Relaxed structures: La4InSnGe4

One point defect at a time was put into La4InSnGe4: Ge vacancy; Sn-on-Ge antisite; La vacancy. The perfect cell has 30 atoms. Its lattice was held, and the atoms relaxed.

A neutral Ge vacancy in La4InSnGe4 (P4/m), 30-atom cell, relaxed in PBE:
29
Lattice="7.7396 0 0 0 7.7396 0 0 0 13.3781" pbc="T T T"
Sn 0.001 0.034 0
Ge 3.014 0.919 0
Ge 6.834 2.958 0
In 3.87 3.895 0
Ge 0.938 4.733 0
La 5.29 1.362 2.213
La 1.369 2.461 2.249
La 6.378 5.271 2.201
La 2.465 6.363 2.205
Ge 6.782 3.006 4.444
In 3.877 3.872 4.426
Ge 0.89 4.789 4.446
Ge 4.767 6.808 4.397
Ge 2.981 0.913 4.458
Sn 7.736 7.723 4.459
La 5.286 1.361 6.689
La 1.368 2.461 6.689
La 6.343 5.287 6.689
La 2.475 6.356 6.689
Ge 2.981 0.913 8.92
Ge 6.782 3.006 8.934
Ge 0.89 4.789 8.932
Sn 7.736 7.723 8.919
In 3.877 3.872 8.952
Ge 4.767 6.808 8.981
La 1.369 2.461 11.129
La 5.29 1.362 11.165
La 6.378 5.271 11.177
La 2.465 6.363 11.173

A neutral Sn-on-Ge antisite in La4InSnGe4 (P4/m), 30-atom cell, relaxed in PBE:
30
Lattice="7.7396 0 0 0 7.7396 0 0 0 13.3781" pbc="T T T"
Sn 0.035 0.021 0
Ge 2.923 0.99 0
Ge 6.819 2.973 0
In 3.854 3.832 0
Ge 0.915 4.767 0
Sn 4.782 6.785 0
La 1.371 2.468 2.245
La 5.283 1.412 2.271
La 6.399 5.241 2.304
La 2.408 6.371 2.273
Sn 7.734 0.013 4.475
Ge 2.983 0.923 4.466
Ge 6.837 2.958 4.488
In 3.863 3.874 4.474
Ge 0.935 4.743 4.49
Ge 4.76 6.821 4.465
La 5.284 1.374 6.689
La 1.389 2.447 6.689
La 6.363 5.281 6.689
La 2.455 6.368 6.689
Sn 7.734 0.013 8.903
Ge 2.983 0.923 8.912
Ge 6.837 2.958 8.89
In 3.863 3.874 8.904
Ge 0.935 4.743 8.888
Ge 4.76 6.821 8.913
La 5.283 1.412 11.107
La 1.371 2.468 11.133
La 6.399 5.241 11.074
La 2.408 6.371 11.105

A neutral La vacancy in La4InSnGe4 (P4/m), 30-atom cell, relaxed in PBE:
29
Lattice="7.7396 0 0 0 7.7396 0 0 0 13.3781" pbc="T T T"
Sn 7.723 0.017 0.031
In 3.858 3.907 0.088
Ge 0.906 4.739 0.054
La 5.233 1.344 2.23
La 1.37 2.43 2.23
La 6.411 5.293 2.23
Sn 7.723 0.017 4.428
In 3.858 3.907 4.372
Ge 0.906 4.739 4.406
Ge 3.033 0.971 4.475
Ge 6.809 2.952 4.472
Ge 4.823 6.873 4.47
La 2.448 6.351 6.634
La 5.266 1.374 6.738
La 1.387 2.463 6.676
La 6.354 5.273 6.671
Ge 2.907 0.846 8.919
Ge 6.842 2.984 8.919
In 3.86 3.878 8.919
Ge 0.94 4.781 8.919
Ge 4.703 6.763 8.919
Sn 0.024 7.709 8.919
La 5.266 1.374 11.1
La 1.387 2.463 11.161
La 6.354 5.273 11.167
La 2.448 6.351 11.204
Ge 3.033 0.971 13.362
Ge 6.809 2.952 13.365
Ge 4.823 6.873 13.367
